Relaxed structures: Si2CGe

In Si2CGe, one C atom in 7 was replaced by B, N or P. All runs used one cell of 28 atoms, in which the atoms and the lattice relaxed.

Si2CGe (R3m), relaxed in PBEsol (VASP) (doubtful):
{"group": "R3m", "cell": {"a": 3.38, "c": 17.96}, "sites": [["C", "3a", 0, 0, 0.5003], ["Ge", "3a", 0, 0, 0.0055], ["Si", "3a", 0, 0, 0.1378], ["Si", "3a", 0, 0, 0.6064]]}

B substituting for C in Si2CGe (R3m), 1 in 7, relaxed in PBEsol (VASP) (doubtful):
{"group": "R3", "cell": {"a": 9.05, "c": 17.909}, "sites": [["B", "3a", 0, 0, 0.6425], ["C", "9b", 0.045, 0.8116, 0.3107], ["C", "9b", 0.1434, 0.4327, 0.6424], ["Ge", "3a", 0, 0, 0.1471], ["Ge", "9b", 0.0481, 0.8079, 0.8145], ["Ge", "9b", 0.1403, 0.4245, 0.1473], ["Si", "3a", 0, 0, 0.281], ["Si", "3a", 0, 0, 0.7531], ["Si", "9b", 0.0465, 0.8081, 0.9469], ["Si", "9b", 0.0481, 0.8114, 0.4173], ["Si", "9b", 0.1384, 0.4225, 0.2808], ["Si", "9b", 0.1438, 0.4289, 0.7487]]}

P substituting for C in Si2CGe (R3m), 1 in 7, relaxed in PBEsol (VASP) (doubtful):
{"group": "R3", "cell": {"a": 9.252, "c": 17.738}, "sites": [["C", "9b", 0.0471, 0.8172, 0.3113], ["C", "9b", 0.1416, 0.4356, 0.6414], ["Ge", "3a", 0, 0, 0.1455], ["Ge", "9b", 0.0529, 0.8021, 0.8142], ["Ge", "9b", 0.1411, 0.4246, 0.1445], ["P", "3a", 0, 0, 0.6438], ["Si", "3a", 0, 0, 0.2805], ["Si", "3a", 0, 0, 0.77], ["Si", "9b", 0.0454, 0.8049, 0.9476], ["Si", "9b", 0.0495, 0.8114, 0.4189], ["Si", "9b", 0.1127, 0.391, 0.2767], ["Si", "9b", 0.1441, 0.4322, 0.7488]]}
